Sn2Pb2CGe3 (R3m)

This crystal was modelled from Sn2Si2CGe3 (R3m; itself made from SiGe by substitution) by replacing Si by Pb.

Structure relaxed by r2SCAN in the program VASP. Relaxed separately: the machine-learned potential PET-OMat-S.

Computing times, on virtual CPUs of a shared Intel Xeon server
Method | k-points | One run
r2SCAN (VASP) | 11×11×11 | 3.6 min on 16 CPUs
SCAN (VASP) | 11×11×11 | 12 min on 12 CPUs
PET-OMat-S | n/a | under 1 s on 1 CPU
One run is the wall time to compute the 8-atom cell from scratch, at fixed geometry with those k-points, plus any analysis of its bands, orbitals and charges, which differs between methods.

The formation energy's elemental references include diamond-cubic C. The density of states is a broadened average over interpolated bands, and can be 20% or more from the value at the Fermi level itself.

Trigonal, R3m (No. 160, hexagonal axes), with a = 4.237 Å, c = 41.781 Å
C 3a (0, 0, 0.1907)
Pb 3a (0, 0, 0.7505), 3a (0, 0, 0.5087)
Ge 3a (0, 0, 0.6853), 3a (0, 0, 0.4427), 3a (0, 0, 0.9329)
Sn 3a (0, 0, 0.9960), 3a (0, 0, 0.2432)

Method | Formation energy (eV/atom) | Volume per atom (Å³) | Bulk modulus (GPa) | Density of states at E_F (states/eV per atom)
r2SCAN | 0.488 | 27.06 | n/a | 0.15
PET-OMat-S | 0.501 | 28.21 | 45 | n/a

It has no band gap in r2SCAN.

At 0 K, PET-OMat-S finds no imaginary vibration in a supercell of 32 atoms. In r2SCAN it is unstable against its elements.